Relaxed structures: Y2PdAu3Ga4

In Y2PdAu3Ga4, one Ga atom in 12 (site 2 of 3) was replaced by Li, Sn or Pb. All runs used one cell of 30 atoms, in which the atoms and the lattice relaxed.

Y2PdAu3Ga4 (C222), relaxed in r2SCAN:
{"group": "C222", "cell": {"a": 5.965, "b": 5.972, "c": 10.79}, "sites": [["Au", "2b", 0, 0.5, 0], ["Au", "4k", 0.25, 0.25, 0.36], ["Ga", "2c", 0, 0.5, 0.5], ["Ga", "2d", 0, 0, 0.5], ["Ga", "4k", 0.25, 0.25, 0.1303], ["Pd", "2a", 0, 0, 0], ["Y", "4k", 0.25, 0.25, 0.7538]]}

Y2PdAu3Ga4 (C222), relaxed in PBEsol:
{"group": "C222", "cell": {"a": 5.907, "b": 5.92, "c": 10.78}, "sites": [["Au", "2b", 0, 0.5, 0], ["Au", "4k", 0.25, 0.25, 0.3595], ["Ga", "2c", 0, 0.5, 0.5], ["Ga", "2d", 0, 0, 0.5], ["Ga", "4k", 0.25, 0.25, 0.1312], ["Pd", "2a", 0, 0, 0], ["Y", "4k", 0.25, 0.25, 0.7542]]}

Li substituting for Ga (site 2 of 3) in Y2PdAu3Ga4 (C222), 1 in 12, relaxed in r2SCAN:
{"group": "C222", "cell": {"a": 6.007, "b": 17.996, "c": 10.656}, "sites": [["Au", "2b", 0, 0.5, 0], ["Au", "4g", 0, 0.1669, 0], ["Au", "4k", 0.25, 0.25, 0.3611], ["Au", "8l", 0.2475, 0.4167, 0.6382], ["Ga", "2c", 0, 0.5, 0.5], ["Ga", "4h", 0, 0.1637, 0.5], ["Ga", "4h", 0, 0.3318, 0.5], ["Ga", "4k", 0.25, 0.25, 0.1291], ["Ga", "8l", 0.2479, 0.0827, 0.8697], ["Li", "2d", 0, 0, 0.5], ["Pd", "2a", 0, 0, 0], ["Pd", "4g", 0, 0.3345, 0], ["Y", "4k", 0.25, 0.25, 0.7518], ["Y", "8l", 0.2483, 0.0827, 0.2491]]}

Li substituting for Ga (site 2 of 3) in Y2PdAu3Ga4 (C222), 1 in 12, relaxed in PBEsol:
{"group": "C222", "cell": {"a": 5.932, "b": 17.747, "c": 10.728}, "sites": [["Au", "2b", 0, 0.5, 0], ["Au", "4g", 0, 0.1668, 0], ["Au", "4k", 0.25, 0.25, 0.3596], ["Au", "8l", 0.2482, 0.417, 0.6395], ["Ga", "2c", 0, 0.5, 0.5], ["Ga", "4h", 0, 0.1639, 0.5], ["Ga", "4h", 0, 0.3321, 0.5], ["Ga", "4k", 0.25, 0.25, 0.1303], ["Ga", "8l", 0.2479, 0.0827, 0.8684], ["Li", "2d", 0, 0, 0.5], ["Pd", "2a", 0, 0, 0], ["Pd", "4g", 0, 0.3345, 0], ["Y", "4k", 0.25, 0.25, 0.7534], ["Y", "8l", 0.2488, 0.0829, 0.2479]]}

Sn substituting for Ga (site 2 of 3) in Y2PdAu3Ga4 (C222), 1 in 12, relaxed in r2SCAN:
{"group": "C222", "cell": {"a": 5.992, "b": 17.959, "c": 10.876}, "sites": [["Au", "2b", 0, 0.5, 0], ["Au", "4g", 0, 0.1675, 0], ["Au", "4k", 0.25, 0.25, 0.3578], ["Au", "8l", 0.2359, 0.4121, 0.645], ["Ga", "2c", 0, 0.5, 0.5], ["Ga", "4h", 0, 0.1689, 0.5], ["Ga", "4h", 0, 0.3313, 0.5], ["Ga", "4k", 0.25, 0.25, 0.1297], ["Ga", "8l", 0.2486, 0.0832, 0.8722], ["Pd", "2a", 0, 0, 0], ["Pd", "4g", 0, 0.3334, 0], ["Sn", "2d", 0, 0, 0.5], ["Y", "4k", 0.25, 0.25, 0.758], ["Y", "8l", 0.2499, 0.416, 0.239]]}

Sn substituting for Ga (site 2 of 3) in Y2PdAu3Ga4 (C222), 1 in 12, relaxed in PBEsol:
{"group": "C222", "cell": {"a": 5.932, "b": 17.77, "c": 10.889}, "sites": [["Au", "2b", 0, 0.5, 0], ["Au", "4g", 0, 0.1673, 0], ["Au", "4k", 0.25, 0.25, 0.3569], ["Au", "8l", 0.2363, 0.4121, 0.6458], ["Ga", "2c", 0, 0.5, 0.5], ["Ga", "4h", 0, 0.1689, 0.5], ["Ga", "4h", 0, 0.3314, 0.5], ["Ga", "4k", 0.25, 0.25, 0.1306], ["Ga", "8l", 0.249, 0.0832, 0.8712], ["Pd", "2a", 0, 0, 0], ["Pd", "4g", 0, 0.3332, 0], ["Sn", "2d", 0, 0, 0.5], ["Y", "4k", 0.25, 0.25, 0.7584], ["Y", "8l", 0.2493, 0.0838, 0.2388]]}

Pb substituting for Ga (site 2 of 3) in Y2PdAu3Ga4 (C222), 1 in 12, relaxed in r2SCAN:
{"group": "C222", "cell": {"a": 6.009, "b": 18.012, "c": 10.916}, "sites": [["Au", "2b", 0, 0.5, 0], ["Au", "4g", 0, 0.1678, 0], ["Au", "4k", 0.25, 0.25, 0.3559], ["Au", "8l", 0.2259, 0.4091, 0.648], ["Ga", "2c", 0, 0.5, 0.5], ["Ga", "4h", 0, 0.1697, 0.5], ["Ga", "4h", 0, 0.3296, 0.5], ["Ga", "4k", 0.25, 0.25, 0.1285], ["Ga", "8l", 0.2472, 0.0828, 0.8735], ["Pb", "2d", 0, 0, 0.5], ["Pd", "2a", 0, 0, 0], ["Pd", "4g", 0, 0.3339, 0], ["Y", "4k", 0.25, 0.25, 0.7609], ["Y", "8l", 0.2489, 0.0843, 0.2365]]}

Pb substituting for Ga (site 2 of 3) in Y2PdAu3Ga4 (C222), 1 in 12, relaxed in PBEsol:
{"group": "C222", "cell": {"a": 5.944, "b": 17.812, "c": 10.937}, "sites": [["Au", "2b", 0, 0.5, 0], ["Au", "4g", 0, 0.1676, 0], ["Au", "4k", 0.25, 0.25, 0.3551], ["Au", "8l", 0.2268, 0.4093, 0.6488], ["Ga", "2c", 0, 0.5, 0.5], ["Ga", "4h", 0, 0.1696, 0.5], ["Ga", "4h", 0, 0.3299, 0.5], ["Ga", "4k", 0.25, 0.25, 0.1296], ["Ga", "8l", 0.2479, 0.0828, 0.8725], ["Pb", "2d", 0, 0, 0.5], ["Pd", "2a", 0, 0, 0], ["Pd", "4g", 0, 0.3336, 0], ["Y", "4k", 0.25, 0.25, 0.7613], ["Y", "8l", 0.248, 0.084, 0.2361]]}
